Computed properties of Ag2CuSn (P3m1)

The starting structure is that of Ag3Sn (P-6m2), with 1/3 of the Ag replaced by Cu in one ordered arrangement.

Structure relaxed by PBE in the program GPAW. Relaxed separately: the machine-learned potential MACE-MPA-0.

Computing times, on virtual CPUs of a shared server
Method | k-points | One run
PBE (GPAW) | 14×14×4 | 1.8 min on 2 CPUs
SCAN (VASP) | 14×14×4 | not given
MACE-MPA-0 | n/a | under 1 s on 1 CPU
One run is the wall time to compute the 4-atom cell from scratch, at fixed geometry with those k-points, plus any analysis of its bands, orbitals and charges, which differs between methods.

A machine-learned potential finds that this structure, once disturbed, distorts and gains at least 84 meV per atom. The density of states is a broadened average over interpolated bands, and can be 20% or more from the value at the Fermi level itself. The Fermi velocity is from interpolated bands, which at times puts it 10 to 20% too low.

{"space_group": "P3m1 (No. 156)", "abc_angstrom": [3.11, 3.11, 8.929], "angles": [90, 90, 120], "sites": [["Cu", "1a", 0, 0, 0.2575], ["Ag", "1b", 0.3333, 0.6667, 0.4835], ["Ag", "1a", 0, 0, 0.7395], ["Sn", "1b", 0.3333, 0.6667, 0.0195]]}

Formation energy (eV/atom): PBE gives 0.154, MACE-MPA-0 gives 0.145
Volume per atom (Å³): PBE gives 18.70, MACE-MPA-0 gives 18.85
Bulk modulus (GPa): MACE-MPA-0 gives 68
Density of states at E_F (states/eV per atom): PBE gives 0.36
Mean Fermi velocity (10⁵ m/s): PBE gives 9.2

It has no band gap in PBE.

At 0 K, MACE-MPA-0 finds it unstable, with imaginary vibration in a supercell of 64 atoms (down to 55i cm⁻¹). In PBE it is unstable against its elements.